Computed properties of CaLa3Y4C16 (I4mm)

This crystal was derived from YC2 (I4/mmm) by making a 2 + 2 superlattice of Y and La (001) planes, then replacing 25% of the La by Ca in an ordered pattern.

Method
VASP relaxed the cell in r2SCAN, with PBE PAW potentials (C, Ca_sv, Y_sv, La), a 520 eV cutoff, Gaussian smearing of 0.1 eV. A copy was also relaxed with PBEsol (VASP) and the machine-learned potential PET-OMAD-S.

Computing times, on virtual CPUs of a shared Intel Xeon server
Method | k-points | One run
r2SCAN (VASP) | 6×6×6 | 4.7 min on 16 CPUs
PBEsol (VASP) | 6×6×6 | 3.4 min on 8 CPUs
PET-OMAD-S | n/a | under 1 s on 1 CPU
One run is the wall time to compute the 24-atom cell from scratch, at fixed geometry with those k-points, plus any analysis of its bands, orbitals and charges, which differs between methods.

The formation energy's elemental references include diamond-cubic C. The density of states is a broadened average over interpolated bands, and can be 20% or more from the value at the Fermi level itself.

Structure
The crystal is tetragonal, I4mm (No. 107), with a = 5.388 Å, c = 25.434 Å. Its sites are C 2a (0, 0, 0.1012), 2a (0, 0, 0.6037), 2a (0, 0, 0.3447), 2a (0, 0, 0.8483), 4b (0, 1/2, 0.2287), 4b (0, 1/2, 0.4710), 4b (0, 1/2, 0.0213), 4b (0, 1/2, 0.2795), 2a (0, 0, 0.1520), 2a (0, 0, 0.6546), 2a (0, 0, 0.3955), 2a (0, 0, 0.8990); Ca 2a (0, 0, 0); La 2a (0, 0, 0.4989), 4b (0, 1/2, 0.1262); Y 2a (0, 0, 0.2485), 2a (0, 0, 0.7512), 4b (0, 1/2, 0.3746).

Stability
At 0 K, PET-OMAD-S finds no imaginary vibration at the zone centre.

Properties
Method | Formation energy (eV/atom) | Volume per atom (Å³) | Bulk modulus (GPa) | Density of states within 0.4 eV of E_F (states/eV per atom)
r2SCAN | −0.382 | 15.38 | n/a | 0.25
PBEsol | −0.136 | 14.85 | n/a | 0.25
PET-OMAD-S | −0.054 | 14.89 | 104 | n/a

It has no band gap in r2SCAN, and the states at the Fermi level are mainly Y d, C p and La d.